Relaxed structures: Sr2MnWO6

One point defect at a time was put into Sr2MnWO6: O vacancy (site 1 of 3); Sr vacancy. The perfect cell has 40 atoms. Its lattice was held, and the atoms relaxed.

Sr2MnWO6 (P21/c), spin-polarized, not the ground state, relaxed in r2SCAN:
{"group": "P2_1/c", "cell": {"a": 5.668, "b": 5.676, "c": 9.797, "beta": 125.25}, "sites": [["Mn", "2a", 0, 0, 0], ["O", "4e", 0.2016, 0.012, 0.2638], ["O", "4e", 0.2657, 0.7061, 0.0316], ["O", "4e", 0.3297, 0.2322, 0.0334], ["Sr", "4e", 0.2539, 0.0263, 0.7495], ["W", "2d", 0.5, 0, 0.5]]}

A neutral O vacancy (site 1 of 3) in Sr2MnWO6 (P21/c), 40-atom cell, spin-polarized, not the ground state, relaxed in r2SCAN:
39
Lattice="5.6679 5.6757 0.0018 -5.6679 5.6757 -0.0018 -5.6574 0 7.9982" pbc="T T T"
W -2.844 2.844 0.011
Mn -0.001 11.34 0.008
O 1.355 1.691 0.131
O 1.68 4.329 0.128
W -2.788 8.515 0.085
O -4.029 4.352 0.245
O 1.33 7.321 0.265
O -2.538 2.824 1.938
O -2.446 8.455 1.906
Sr -0.02 2.965 1.986
Sr 2.799 5.85 2.024
O -6.002 5.55 2.098
Sr -2.848 5.71 2.064
O -0.309 5.653 2.093
Sr 0.114 8.623 2.093
O 1.484 4.447 3.735
O -4.467 7.153 3.673
O -4.166 4.44 3.847
O 1.234 7.17 3.833
Mn -2.816 2.838 4.029
W -5.673 5.676 4.01
W 0.005 5.663 4.016
Mn -2.837 8.501 4.025
O -7.158 6.892 4.233
O -1.476 6.885 4.221
O -6.859 4.173 4.274
O -1.209 4.173 4.252
O 0.332 5.711 5.904
O -5.319 5.772 5.893
Sr -5.699 2.71 6.02
Sr -8.482 5.498 5.975
Sr -2.801 5.624 6.014
Sr -5.661 8.387 5.978
O -3.148 8.524 6.105
O -1.397 4.034 7.587
O -7.34 7.059 7.592
O -7.004 4.051 7.774
O -1.627 7.019 7.816
Mn -5.666 5.691 7.991

A neutral O vacancy (site 1 of 3) in Sr2MnWO6 (P21/c), 40-atom cell, spin-polarized, not the ground state, relaxed in PBEsol:
39
Lattice="5.6252 5.6487 0.0014 -5.6252 5.6487 -0.0014 -5.6154 0 7.9336" pbc="T T T"
W -2.822 2.831 0.005
Mn -5.624 5.637 0.012
O 1.324 1.687 0.133
O 1.669 4.326 0.128
W -2.762 8.472 0.092
O -3.991 4.352 0.257
O 1.3 7.293 0.271
O -2.503 2.801 1.932
O -2.424 8.404 1.918
Sr -0.011 2.973 1.962
Sr 2.776 5.836 2.002
O -5.97 5.512 2.063
O -0.32 5.618 2.057
Sr -2.831 5.702 2.053
Sr 0.114 8.597 2.075
O -4.439 7.135 3.629
O 1.491 4.429 3.69
O -4.117 4.42 3.814
O 1.221 7.155 3.798
Mn -2.792 2.826 3.989
W -5.634 5.65 3.978
W 0.005 5.635 3.984
Mn -2.82 8.46 4.002
O -6.806 4.132 4.244
O -1.199 4.133 4.229
O -1.489 6.846 4.19
O -7.127 6.856 4.209
Sr -8.417 5.469 5.927
O -5.268 5.75 5.861
O 0.344 5.695 5.873
Sr -5.635 8.328 5.935
Sr -5.643 2.683 5.968
Sr -2.777 5.567 5.962
O -3.146 8.498 6.038
O -1.369 4.019 7.523
O -7.278 7.01 7.527
O -6.931 4.027 7.697
O -1.621 6.968 7.735
Mn -5.623 5.662 7.931

A neutral O vacancy (site 1 of 3) in Sr2MnWO6 (P21/c), 40-atom cell, spin-polarized, not the ground state, relaxed in r2SCAN+rVV10:
39
Lattice="5.651 5.6513 0.0016 -5.651 5.6513 -0.0016 -5.6409 0 7.9712" pbc="T T T"
W -2.835 2.831 0.014
Mn -0.001 11.29 0.009
O 1.349 1.678 0.128
O 1.67 4.315 0.123
W -2.779 8.478 0.078
O -4.019 4.337 0.243
O 1.323 7.287 0.265
O -2.532 2.814 1.939
O -2.44 8.423 1.901
Sr -0.02 2.947 1.976
Sr 2.79 5.817 2.016
O -5.985 5.527 2.087
O -0.308 5.633 2.081
Sr -2.839 5.687 2.054
Sr 0.11 8.582 2.086
O 1.48 4.422 3.721
O -4.451 7.126 3.659
O -4.152 4.418 3.837
O 1.234 7.141 3.825
Mn -2.81 2.826 4.025
W 0.004 5.639 4.002
W -5.656 5.651 3.997
Mn -2.828 8.465 4.009
O -1.21 4.152 4.238
O -7.139 6.866 4.222
O -1.473 6.86 4.204
O -6.843 4.151 4.258
O -5.303 5.745 5.877
O 0.33 5.683 5.888
Sr -5.676 2.704 6
Sr -8.46 5.475 5.954
Sr -2.793 5.604 5.992
Sr -5.64 8.355 5.957
O -3.136 8.482 6.082
O -1.389 4.022 7.559
O -7.312 7.024 7.564
O -6.98 4.036 7.75
O -1.62 6.985 7.794
Mn -5.65 5.667 7.964

A neutral Sr vacancy in Sr2MnWO6 (P21/c), 40-atom cell, spin-polarized, not the ground state, relaxed in r2SCAN:
39
Lattice="5.6679 5.6757 0.0018 -5.6679 5.6757 -0.0018 -5.6574 0 7.9982" pbc="T T T"
Mn 0.001 0.039 0.036
O 1.727 4.335 0.048
Mn 0.013 5.639 0.028
W -2.83 8.486 0.046
W -2.811 2.85 0.058
O 1.333 7.274 0.08
O -4.086 4.317 0.284
O -2.635 8.296 1.857
O -2.806 2.71 2.032
Sr 2.841 5.742 2.025
Sr 0.051 8.544 2.01
Sr -2.783 5.618 2.057
O -5.855 5.693 2.103
O -0.149 5.894 2.088
O -4.37 4.256 3.796
O 1.359 4.327 3.861
Mn -2.81 2.844 3.998
O -7.102 4.322 4.043
O -1.454 4.427 3.996
W 0.011 5.63 3.984
W -5.665 5.709 3.982
O -4.228 6.943 4.037
O 1.398 7.013 4.011
Mn -2.835 8.504 4.022
O -7.015 7.013 4.239
O -1.322 7.109 4.222
O -2.917 3.019 5.854
O -5.507 5.496 5.92
O 0.108 5.535 5.914
Sr -5.601 2.85 5.958
Sr -2.817 5.627 6.001
Sr -8.529 5.665 5.998
Sr -5.699 8.475 6.042
O -3.048 8.653 6.171
O -7.236 7.067 7.663
O -4.213 1.585 7.765
O -1.646 7.028 7.863
O -6.982 9.691 7.9
O -7.081 4.123 7.98

A neutral Sr vacancy in Sr2MnWO6 (P21/c), 40-atom cell, spin-polarized, not the ground state, relaxed in PBEsol:
39
Lattice="5.6252 5.6487 0.0014 -5.6252 5.6487 -0.0014 -5.6154 0 7.9336" pbc="T T T"
Mn 0.007 5.614 0.03
Mn -5.629 5.674 0.045
W -2.801 8.457 0.034
W -2.792 2.835 0.065
O 1.687 4.316 0.062
O 1.346 7.203 0.171
O -4.077 4.295 0.316
O -2.524 8.327 1.856
O -2.692 2.73 2.014
Sr -2.774 5.637 2.048
Sr 2.789 5.736 1.998
O -0.228 5.815 2.049
Sr 0.063 8.518 2.012
O -5.916 5.589 2.072
O -4.238 4.319 3.717
O 1.453 4.396 3.807
O -4.276 6.995 3.924
O 1.296 7.09 3.858
Mn -2.797 2.821 3.961
W 0.01 5.61 3.952
W -5.627 5.667 3.956
Mn -2.816 8.465 4
O -6.942 4.19 4.138
O -1.356 4.3 4.063
O -7.054 6.902 4.212
O -1.407 6.988 4.212
O -2.997 2.949 5.813
Sr -5.586 2.795 5.948
O -5.388 5.525 5.89
O 0.208 5.588 5.873
Sr -5.672 8.41 5.948
Sr -8.457 5.605 5.979
Sr -2.796 5.569 5.956
O -3.115 8.584 6.113
O -7.141 7.055 7.573
O -6.943 9.691 7.705
O -4.164 1.537 7.814
O -7.036 4.138 7.823
O -1.59 7.015 7.752

A neutral Sr vacancy in Sr2MnWO6 (P21/c), 40-atom cell, spin-polarized, not the ground state, relaxed in r2SCAN+rVV10:
39
Lattice="5.651 5.6513 0.0016 -5.651 5.6513 -0.0016 -5.6409 0 7.9712" pbc="T T T"
Mn 0 0.04 0.034
Mn 0.013 5.614 0.027
W -2.825 8.451 0.04
W -2.799 2.836 0.06
O 1.724 4.329 0.051
O 1.323 7.247 0.07
O -4.068 4.306 0.278
O -2.632 8.261 1.856
O -2.799 2.694 2.029
Sr -2.779 5.603 2.044
Sr 2.831 5.706 2.018
Sr 0.045 8.506 2.001
O -5.829 5.676 2.091
O -0.142 5.873 2.075
O -4.37 4.22 3.79
O 1.342 4.286 3.845
Mn -2.802 2.831 3.985
O -7.096 4.317 4.022
O -1.469 4.417 3.975
W 0.009 5.603 3.968
W -5.649 5.686 3.968
O -4.199 6.905 4.027
O 1.41 6.97 4.006
Mn -2.831 8.467 4.003
O -6.986 7.001 4.229
O -1.306 7.092 4.205
O -2.902 3.009 5.846
Sr -5.593 2.842 5.937
O -5.495 5.471 5.905
O 0.101 5.501 5.896
Sr -8.505 5.639 5.976
Sr -2.81 5.611 5.98
Sr -5.677 8.441 6.022
O -3.026 8.616 6.144
O -7.218 7.025 7.644
O -4.211 1.579 7.737
O -1.642 6.986 7.838
O -6.952 9.646 7.884
O -7.048 4.1 7.958
